Relaxed structures: MnCoSn2

The amount of Pb in MnCoSn2 was varied, by putting it in place of one Sn atom in cells of 32, 16 and 8 atoms. In each cell the atoms and the lattice relaxed.

MnCoSn2 (Fm-3m), spin-polarized, not the ground state, relaxed in r2SCAN (VASP) (doubtful):
{"group": "Fm-3m", "cell": {"a": 6.575}, "sites": [["Co", "4a", 0, 0, 0], ["Mn", "4b", 0, 0, 0.5], ["Sn", "8c", 0.25, 0.25, 0.25]]}

Pb substituting for Sn in MnCoSn2 (Fm-3m), 6.25% Pb, spin-polarized, not the ground state, relaxed in PBEsol (VASP):
{"group": "F-43m", "cell": {"a": 12.673}, "sites": [["Co", "16e", 0.1188, 0.1188, 0.6188], ["Co", "16e", 0.1251, 0.1251, 0.1251], ["Mn", "16e", 0.1226, 0.1226, 0.8774], ["Mn", "16e", 0.1248, 0.1248, 0.3752], ["Pb", "4d", 0.25, 0.25, 0.75], ["Sn", "4a", 0, 0, 0], ["Sn", "4b", 0, 0, 0.5], ["Sn", "4c", 0.25, 0.25, 0.25], ["Sn", "24f", 0, 0, 0.2494], ["Sn", "24g", 0.0001, 0.25, 0.75]]}

Pb substituting for Sn in MnCoSn2 (Fm-3m), 12.5% Pb, spin-polarized, not the ground state, relaxed in PBEsol (VASP):
{"group": "P-43m", "cell": {"a": 6.384}, "sites": [["Co", "4e", 0.2656, 0.2656, 0.7344], ["Mn", "4e", 0.2557, 0.2557, 0.2557], ["Pb", "1a", 0, 0, 0], ["Sn", "1b", 0.5, 0.5, 0.5], ["Sn", "3c", 0, 0.5, 0.5], ["Sn", "3d", 0, 0, 0.5]]}

Pb substituting for Sn in MnCoSn2 (Fm-3m), 25% Pb, spin-polarized, not the ground state, relaxed in PBEsol (VASP) (doubtful):
8
Lattice="-3.2486 -3.2486 0 -3.2486 3.2486 0 0 0 -6.3523" pbc="T T T"
Mn -3.249 0 -6.245
Co 0 0 -6.096
Sn -1.624 -1.624 -4.764
Sn -1.624 1.624 -4.764
Co -3.249 0 -3.432
Mn 0 0 -3.284
Pb -1.624 -1.624 -1.588
Sn -1.624 1.624 -1.588

Pb substituting for Sn in MnCoSn2 (Fm-3m), 25% Pb, spin-polarized, not the ground state, relaxed in LDA (GPAW):
8
Lattice="-3.1419 -3.1419 0 -3.1419 3.1419 0 0 0 -6.3521" pbc="T T T"
Mn -3.142 0 -6.289
Co 0 0 -6.164
Sn -1.571 -1.571 -4.764
Sn -1.571 1.571 -4.764
Co -3.142 0 -3.364
Mn 0 0 -3.239
Pb -1.571 -1.571 -1.588
Sn -1.571 1.571 -1.588

Pb substituting for Sn in MnCoSn2 (Fm-3m), 25% Pb, spin-polarized, not the ground state, relaxed in r2SCAN (VASP) (doubtful):
8
Lattice="-3.396 -3.396 0 -3.396 3.396 0 0 0 -6.551" pbc="T T T"
Mn -3.396 0 -6.372
Co 0 0 -6.151
Sn -1.698 -1.698 -4.913
Sn -1.698 1.698 -4.913
Co -3.396 0 -3.675
Mn 0 0 -3.454
Pb -1.698 -1.698 -1.638
Sn -1.698 1.698 -1.638
